Relaxed structures: ZrNb2

One point defect at a time was put into ZrNb2: Nb vacancy; Zr-on-Nb antisite. The perfect cell has 24 atoms. Its lattice was held, and the atoms relaxed.

ZrNb2 (Fd-3m), relaxed in PBEsol (VASP):
{"group": "Fd-3m", "origin": 2, "cell": {"a": 7.762}, "sites": [["Nb", "16d", 0, 0, 0.5], ["Zr", "8a", 0.125, 0.125, 0.125]]}

A neutral Nb vacancy in ZrNb2 (Fd-3m), 24-atom cell, relaxed in PBEsol (VASP):
{"group": "R-3m", "cell": {"a": 10.977, "c": 13.444}, "sites": [["Nb", "9d", 0, 0.5, 0.5], ["Nb", "18f", 0, 0.2516, 0], ["Nb", "18h", 0.0815, 0.163, 0.6365], ["Zr", "6c", 0, 0, 0.1342], ["Zr", "18h", 0.0223, 0.5111, 0.8811]]}

A neutral Zr-on-Nb antisite in ZrNb2 (Fd-3m), 24-atom cell, relaxed in PBEsol (VASP):
{"group": "R-3m", "cell": {"a": 10.977, "c": 13.444}, "sites": [["Nb", "9d", 0, 0.5, 0.5], ["Nb", "18f", 0, 0.2497, 0], ["Nb", "18h", 0.0836, 0.1673, 0.6718], ["Zr", "3b", 0, 0, 0.5], ["Zr", "6c", 0, 0, 0.1231], ["Zr", "18h", 0.0016, 0.5008, 0.8748]]}
